Computed properties of Hf3GeO (Cmcm)

This crystal was built from Zr3GeO (Cmcm) by replacing Zr by Hf.

How was it computed?
We optimised the atoms and lattice with plane-wave r2SCAN in VASP, keeping the symmetry. For comparison we relaxed it with the machine-learned potential SevenNet-l3i5.

Computing times, on virtual CPUs of a shared Intel Xeon server
Method | k-points | One run
r2SCAN (VASP) | 9×9×4 | not given
r2SCAN (GPAW) | 9×9×4 | 17 min on 8 CPUs
mBEEF (VASP) | 9×9×4 | not given
SevenNet-l3i5 | n/a | under 1 s on 1 CPU
One run is the wall time to compute the 10-atom cell from scratch, at fixed geometry with those k-points, plus any analysis of its bands, orbitals and charges, which differs between methods.

The density of states is a broadened average over interpolated bands, and can be 20% or more from the value at the Fermi level itself.

Where are the atoms?
The crystal is orthorhombic, Cmcm (No. 63), with a = 3.467 Å, b = 10.973 Å, c = 8.412 Å. Its sites are O 4a (0, 0, 0); Ge 4c (0, 0.2563, 1/4); Hf 4c (0, 0.0559, 3/4), 8f (0, 0.6390, 0.054).

What does the calculation predict?
Property | Method and value
Formation energy (eV/atom) | r2SCAN gives −1.504, SevenNet-l3i5 gives −1.395
Volume per atom (Å³) | r2SCAN gives 16.00, SevenNet-l3i5 gives 16.50
Bulk modulus (GPa) | SevenNet-l3i5 gives 154
Density of states at E_F (states/eV per atom) | r2SCAN gives 0.27

It has no band gap in r2SCAN, and the states at the Fermi level are mainly Hf d.

What is known of its stability?
At 0 K, SevenNet-l3i5 finds no imaginary vibration in a supercell of 80 atoms.